Relaxed structures: AuSnSbTe3

In AuSnSbTe3, one Te atom in 12 (next to 3 Au, 1 Sb and 2 Sn) was replaced by Cl, Br or Bi. All runs used one cell of 24 atoms, in which the atoms and the lattice relaxed.

AuSnSbTe3 (P21/m), relaxed in r2SCAN:
{"group": "P2_1/m", "cell": {"a": 8.633, "b": 4.343, "c": 10.201, "beta": 102.57}, "sites": [["Au", "2e", 0.0878, 0.25, 0.0722], ["Sb", "2e", 0.3403, 0.75, 0.358], ["Sn", "2e", 0.1667, 0.25, 0.8029], ["Te", "2e", 0.0814, 0.25, 0.3458], ["Te", "2e", 0.2838, 0.75, 0.0279], ["Te", "2e", 0.4128, 0.75, 0.6504]]}

AuSnSbTe3 (P21/m), relaxed in HSE06:
{"group": "P2_1/m", "cell": {"a": 8.634, "b": 4.306, "c": 10.045, "beta": 100.97}, "sites": [["Au", "2e", 0.0728, 0.25, 0.0882], ["Sb", "2e", 0.3354, 0.75, 0.3639], ["Sn", "2e", 0.1675, 0.25, 0.8014], ["Te", "2e", 0.087, 0.25, 0.3634], ["Te", "2e", 0.2717, 0.75, 0.0256], ["Te", "2e", 0.4135, 0.75, 0.654]]}

Cl substituting for Te (next to 3 Au, 1 Sb and 2 Sn) in AuSnSbTe3 (P21/m), 1 in 12, relaxed in PBEsol:
24
Lattice="0 -8.5213 0 8.4673 -4.2607 0.3042 -1.4168 4.2607 9.5012" pbc="T T T"
Te 2.507 -7.19 0.415
Te 2.507 -3.462 0.415
Au 1.316 -1.065 0.437
Au 0.408 -5.326 0.918
Sn 7.005 -7.582 2.243
Sn 7.005 -3.069 2.243
Te 0.235 -1.065 3.08
Te 4.635 -9.587 3.326
Sb 2.491 -7.402 3.495
Te 4.598 -5.326 3.519
Sb 2.491 -3.25 3.495
Te 0.252 -5.326 3.754
Te 6.66 -7.379 6.355
Te 6.66 -3.273 6.355
Sb 4.657 -1.065 6.366
Te 2.323 -3.125 6.487
Te 2.323 0.995 6.487
Sb 4.348 -5.326 6.619
Sn 0.246 -5.326 7.135
Sn -0.045 -1.065 7.644
Au 6.635 -7.535 9.125
Au 6.635 -3.117 9.125
Cl 3.876 -5.326 9.182
Te 4.84 -1.065 9.445

Cl substituting for Te (next to 3 Au, 1 Sb and 2 Sn) in AuSnSbTe3 (P21/m), 1 in 12, relaxed in HSE06:
24
Lattice="0 -8.6031 0 8.85 -4.3015 0.162 -1.6482 4.3015 9.7198" pbc="T T T"
Au 1.447 -1.075 0.349
Te 2.45 -7.236 0.36
Te 2.45 -3.518 0.36
Au 0.379 -5.377 0.963
Sn 7.375 -7.539 2.112
Sn 7.375 -3.215 2.112
Te 0.18 -1.075 3.125
Te 4.704 -9.678 3.447
Sb 2.548 -7.44 3.597
Te 4.591 -5.377 3.596
Sb 2.548 -3.313 3.597
Te 0.277 -5.377 3.776
Sb 4.897 -1.075 6.333
Te 6.833 -7.499 6.413
Te 6.833 -3.255 6.413
Te 2.402 -3.196 6.513
Te 2.402 1.045 6.513
Sb 4.32 -5.377 6.758
Sn 0.131 -5.377 7.122
Sn -0.208 -1.075 7.899
Au 6.806 -7.626 9.179
Au 6.806 -3.128 9.179
Cl 3.853 -5.377 9.251
Te 5.023 -1.075 9.613

Br substituting for Te (next to 3 Au, 1 Sb and 2 Sn) in AuSnSbTe3 (P21/m), 1 in 12, relaxed in PBEsol:
24
Lattice="0 -8.5194 0 8.4683 -4.2597 0.2425 -1.4886 4.2597 9.5574" pbc="T T T"
Te 2.474 -7.194 0.421
Te 2.474 -3.456 0.421
Au 1.261 -1.065 0.481
Au 0.392 -5.325 0.941
Sn 6.939 -7.581 2.101
Sn 6.939 -3.068 2.101
Te 0.15 -1.065 3.097
Te 4.571 -9.584 3.35
Sb 2.403 -7.41 3.528
Te 4.529 -5.325 3.517
Sb 2.403 -3.239 3.528
Te 0.188 -5.325 3.772
Te 6.662 -7.385 6.31
Te 6.662 -3.264 6.31
Sb 4.647 -1.065 6.318
Sb 4.37 -5.325 6.525
Te 2.324 -3.13 6.503
Te 2.324 1 6.503
Sn 0.252 -5.325 7.228
Sn -0.04 -1.065 7.702
Au 6.624 -7.529 9.061
Au 6.624 -3.12 9.061
Br 3.778 -5.325 9.37
Te 4.805 -1.065 9.449

Br substituting for Te (next to 3 Au, 1 Sb and 2 Sn) in AuSnSbTe3 (P21/m), 1 in 12, relaxed in HSE06:
24
Lattice="0 -8.6043 0 8.8331 -4.3022 0.1681 -1.6419 4.3022 9.7414" pbc="T T T"
Te 2.447 -7.243 0.368
Te 2.447 -3.512 0.368
Au 1.407 -1.076 0.377
Au 0.388 -5.378 0.968
Sn 7.346 -7.542 2.085
Sn 7.346 -3.213 2.085
Te 0.168 -1.076 3.131
Te 4.687 -1.076 3.475
Sb 2.509 -7.448 3.616
Te 4.569 -5.378 3.617
Sb 2.509 -3.308 3.616
Te 0.263 -5.378 3.786
Sb 4.898 -1.076 6.341
Te 6.819 -7.493 6.416
Te 6.819 -3.262 6.416
Te 2.399 -3.205 6.528
Te 2.399 1.054 6.528
Sb 4.362 -5.378 6.69
Sn 0.169 -5.378 7.165
Sn -0.178 -1.076 7.923
Au 6.816 -7.616 9.175
Au 6.816 -3.139 9.175
Br 3.858 -5.378 9.423
Te 5.032 -1.076 9.639

Bi substituting for Te (next to 3 Au, 1 Sb and 2 Sn) in AuSnSbTe3 (P21/m), 1 in 12, relaxed in PBEsol:
24
Lattice="0 -8.471 0 8.339 -4.2355 0.0278 -1.708 4.2355 9.8478" pbc="T T T"
Te 2.334 -7.404 0.375
Te 2.334 -3.184 0.375
Au 0.51 -1.059 0.752
Au 0.398 -5.294 0.868
Sn 6.678 -7.45 2.023
Sn 6.678 -3.139 2.023
Te 4.412 -5.294 3.335
Te 4.444 -9.53 3.366
Sb 2.283 -7.4 3.533
Sb 2.283 -3.189 3.533
Te 0.074 -1.059 3.495
Te 0.086 -5.294 3.611
Te 6.607 -7.416 6.305
Te 6.607 -3.172 6.305
Sb 4.437 -1.059 6.33
Sb 4.38 -5.294 6.399
Te 2.252 -3.175 6.49
Te 2.252 1.057 6.49
Sn 0.019 -5.294 7.856
Sn -0.099 -1.059 7.985
Au 6.073 -7.348 9.044
Au 6.073 -3.241 9.044
Bi 4.083 -5.294 9.488
Te 4.377 -1.059 9.485

Bi substituting for Te (next to 3 Au, 1 Sb and 2 Sn) in AuSnSbTe3 (P21/m), 1 in 12, relaxed in HSE06:
24
Lattice="0 -8.5556 0 8.6326 -4.2778 -0.1115 -1.9336 4.2778 10.1154" pbc="T T T"
Te 2.317 -7.493 0.267
Te 2.317 -3.201 0.267
Au 0.544 -1.069 0.746
Au 0.413 -5.347 0.817
Sn 6.984 -7.451 1.992
Sn 6.984 -3.243 1.992
Te 4.41 -5.347 3.423
Te 0.068 -5.347 3.549
Te 0.024 -1.069 3.495
Te 4.469 -1.069 3.493
Sb 2.392 -7.428 3.57
Sb 2.392 -3.266 3.57
Te 6.672 -7.532 6.438
Te 6.672 -3.162 6.438
Sb 4.558 -1.069 6.408
Te 2.291 -7.451 6.484
Te 2.291 -3.243 6.484
Sb 4.316 -5.347 6.641
Sn -0.122 -5.347 7.978
Sn -0.306 -1.069 8.268
Au 6.07 -7.441 9.196
Au 6.07 -3.254 9.196
Bi 4.143 -5.347 9.678
Te 4.418 -1.069 9.657
